Relaxed structures: SiAl2

In SiAl2, one Al atom in 18 was replaced by Ni or Zn. All runs used one cell of 27 atoms, in which the atoms and the lattice relaxed.

SiAl2 (I4/mmm), relaxed in PBE (VASP) (doubtful: the k-mesh, or the interpolation on it, may be too coarse):
{"group": "I4/mmm", "cell": {"a": 2.848, "c": 11.561}, "sites": [["Al", "4e", 0, 0, 0.164], ["Si", "2b", 0, 0, 0.5]]}

Ni substituting for Al in SiAl2 (I4/mmm), 1 in 18, relaxed in PBE (VASP):
27
Lattice="-4.3793 -4.3793 -5.4422 -4.3922 4.3434 5.48 -4.3434 4.3922 -5.48" pbc="T T T"
Al -8.654 -0.048 -9.008
Al -10.245 1.575 -7.399
Al -7.525 1.569 -6.994
Si -5.523 0.302 -5.736
Si -5.615 2.92 -5.62
Si -11.601 2.959 -5.455
Si -9.067 3.092 -5.397
Al -4.313 -1.5 -3.966
Al -7.324 1.512 -3.966
Al -4.267 1.558 -3.694
Al -7.42 4.366 -3.557
Al -10.265 1.515 -3.528
Al -10.116 4.445 -3.016
Al -5.825 -0.001 -2.129
Al -8.642 -0.077 -1.919
Al -2.969 -0.05 -1.815
Al -5.875 2.856 -1.815
Ni -8.407 6.153 -1.733
Al -8.648 2.644 -1.514
Al -2.956 2.869 -1.435
Si -7.297 4.553 -0.14
Si -1.458 1.093 0.041
Si -4.604 1.221 -0.021
Si -4.732 4.366 0.041
Si -7.125 1.101 0.083
Al -2.985 2.84 1.489
Al -5.851 2.748 1.923

Zn substituting for Al in SiAl2 (I4/mmm), 1 in 18, relaxed in PBE (VASP):
{"group": "I4mm", "cell": {"a": 8.704, "c": 11.29}, "sites": [["Al", "2a", 0, 0, 0.1954], ["Al", "8c", 0.1761, 0.1761, 0.354], ["Al", "8c", 0.1766, 0.1766, 0.6442], ["Al", "8d", 0, 0.3194, 0.83], ["Al", "8d", 0, 0.3267, 0.1746], ["Si", "2a", 0, 0, 0.4967], ["Si", "8c", 0.1454, 0.1454, 0.0015], ["Si", "8d", 0, 0.3577, 0.5002], ["Zn", "2a", 0, 0, 0.7903]]}
